Relaxed structures: Zr6FeAl2

One point defect at a time was put into Zr6FeAl2: Al vacancy; Fe-on-Al antisite. The perfect cell has 27 atoms. Its lattice was held, and the atoms relaxed.

Zr6FeAl2 (P-62m), relaxed in MS-B86bl (VASP):
{"group": "P-62m", "cell": {"a": 7.96, "c": 3.306}, "sites": [["Al", "2d", "1/3", "2/3", 0.5], ["Fe", "1a", 0, 0, 0], ["Zr", "3f", 0, 0.3988, 0], ["Zr", "3g", 0, 0.7521, 0.5]]}

A neutral Al vacancy in Zr6FeAl2 (P-62m), 27-atom cell, relaxed in r2SCAN (our DFT code):
{"group": "P-6", "cell": {"a": 7.942, "c": 9.958}, "sites": [["Al", "1e", "2/3", "1/3", 0], ["Al", "2h", "1/3", "2/3", 0.3555], ["Al", "2i", "2/3", "1/3", 0.3057], ["Fe", "1b", 0, 0, 0.5], ["Fe", "2g", 0, 0, 0.1664], ["Zr", "3j", 0.2515, 0.2323, 0], ["Zr", "3k", 0.4089, 0.0226, 0.5], ["Zr", "6l", 0.0001, 0.7521, 0.331], ["Zr", "6l", 0.029, 0.4197, 0.1598]]}

A neutral Al vacancy in Zr6FeAl2 (P-62m), 27-atom cell, relaxed in PBEsol (our DFT code):
{"group": "P-6", "cell": {"a": 7.862, "c": 9.832}, "sites": [["Al", "1e", "2/3", "1/3", 0], ["Al", "2h", "1/3", "2/3", 0.3537], ["Al", "2i", "2/3", "1/3", 0.3069], ["Fe", "1b", 0, 0, 0.5], ["Fe", "2g", 0, 0, 0.1654], ["Zr", "3j", 0.253, 0.2363, 0], ["Zr", "3k", 0.4073, 0.021, 0.5], ["Zr", "6l", 0.0284, 0.4179, 0.1587], ["Zr", "6l", 0.2491, 0.2486, 0.3306]]}

A neutral Al vacancy in Zr6FeAl2 (P-62m), 27-atom cell, relaxed in MS-B86bl (VASP):
{"group": "P-6", "cell": {"a": 7.96, "c": 9.918}, "sites": [["Al", "1e", "2/3", "1/3", 0], ["Al", "2h", "1/3", "2/3", 0.354], ["Al", "2i", "2/3", "1/3", 0.3087], ["Fe", "1b", 0, 0, 0.5], ["Fe", "2g", 0, 0, 0.1658], ["Zr", "3j", 0.2523, 0.2341, 0], ["Zr", "3k", 0.4067, 0.0198, 0.5], ["Zr", "6l", 0.0276, 0.4178, 0.1601], ["Zr", "6l", 0.2484, 0.2479, 0.3308]]}

A neutral Fe-on-Al antisite in Zr6FeAl2 (P-62m), 27-atom cell, relaxed in r2SCAN (our DFT code):
{"group": "P-6", "cell": {"a": 7.942, "c": 9.958}, "sites": [["Al", "1e", "2/3", "1/3", 0], ["Al", "2h", "1/3", "2/3", 0.354], ["Al", "2i", "2/3", "1/3", 0.3035], ["Fe", "1b", 0, 0, 0.5], ["Fe", "1c", "1/3", "2/3", 0], ["Fe", "2g", 0, 0, 0.1683], ["Zr", "3j", 0.2503, 0.2345, 0], ["Zr", "3k", 0.411, 0.0181, 0.5], ["Zr", "6l", 0.0361, 0.4252, 0.1562], ["Zr", "6l", 0.2481, 0.2449, 0.3345]]}

A neutral Fe-on-Al antisite in Zr6FeAl2 (P-62m), 27-atom cell, relaxed in PBEsol (our DFT code):
{"group": "P-6", "cell": {"a": 7.862, "c": 9.832}, "sites": [["Al", "1e", "2/3", "1/3", 0], ["Al", "2h", "1/3", "2/3", 0.3546], ["Al", "2i", "2/3", "1/3", 0.3039], ["Fe", "1b", 0, 0, 0.5], ["Fe", "1c", "1/3", "2/3", 0], ["Fe", "2g", 0, 0, 0.1669], ["Zr", "3j", 0.2526, 0.2372, 0], ["Zr", "3k", 0.4105, 0.0186, 0.5], ["Zr", "6l", 0.0371, 0.4249, 0.1565], ["Zr", "6l", 0.249, 0.2456, 0.3336]]}

A neutral Fe-on-Al antisite in Zr6FeAl2 (P-62m), 27-atom cell, relaxed in MS-B86bl (VASP):
{"group": "P-6", "cell": {"a": 7.96, "c": 9.918}, "sites": [["Al", "1e", "2/3", "1/3", 0], ["Al", "2h", "1/3", "2/3", 0.3535], ["Al", "2i", "2/3", "1/3", 0.3051], ["Fe", "1b", 0, 0, 0.5], ["Fe", "1c", "1/3", "2/3", 0], ["Fe", "2g", 0, 0, 0.1681], ["Zr", "3j", 0.2513, 0.2348, 0], ["Zr", "3k", 0.4098, 0.0169, 0.5], ["Zr", "6l", 0.0373, 0.4254, 0.1563], ["Zr", "6l", 0.2486, 0.2451, 0.3343]]}
